Triclinic RbCdYBrCl5 from first principles

RbCdYBrCl5 was modelled from RbCdInBr6 (P312) by replacing In by Y, then replacing 83.3% of the Br by Cl in an ordered pattern.

Structure relaxed by HSE06 in our DFT code. Relaxed separately: r2SCAN (our DFT code) and the machine-learned potential PET-MAD-S 1.6.

Computing times, on virtual CPUs of a shared AMD EPYC server
Method | k-points | One run
HSE06 (our DFT code) | 4×4×3 | 1.8 min on 2 CPUs
r2SCAN (our DFT code) | 4×4×3 | 89 s on 1 CPU
LAK (VASP) | 4×4×3 | not given
PET-MAD-S 1.6 | n/a | under 1 s on 1 CPU
One run is the wall time to compute the 9-atom cell from scratch, at fixed geometry with those k-points, plus any analysis of its bands, orbitals and charges, which differs between methods.

The formation energy's elemental references include the Br2 molecule.

Property | Method and value
Band gap (eV) | HSE06 gives 5.21, r2SCAN gives 4.53
Formation energy (eV/atom) | HSE06 gives −1.997, r2SCAN gives −2.120, PET-MAD-S 1.6 gives −2.134
Volume per atom (Å³) | HSE06 gives 34.35, r2SCAN gives 33.61, PET-MAD-S 1.6 gives 33.74
Bulk modulus (GPa) | PET-MAD-S 1.6 gives 14
Harmonic-mean electron mass (m_e) | r2SCAN gives 0.747
Shear modulus (GPa) | PET-MAD-S 1.6 gives 6

In HSE06 the gap is direct. r2SCAN-L in the program VASP has no result, as it failed a test of convergence.

At 0 K, HSE06 finds no imaginary vibration at the zone centre.

The crystal is triclinic (P1). Its primitive cell in extended XYZ format, in Å:
9
Lattice="7.0162 0.0374 0.1017 -3.4757 5.9792 -0.1737 0.1068 -0.1493 7.352" pbc="T T T"
Cl 2.625 0.016 5.18
Cl 2.268 3.788 5.07
Cl -2.092 3.612 2.051
Cl 0.933 5.9 2.029
Cl 1.408 2.186 2.105
Br -1.242 2.175 5.259
Rb 3.616 5.872 0.011
Cd 0.059 3.937 3.596
Y 3.54 1.962 3.647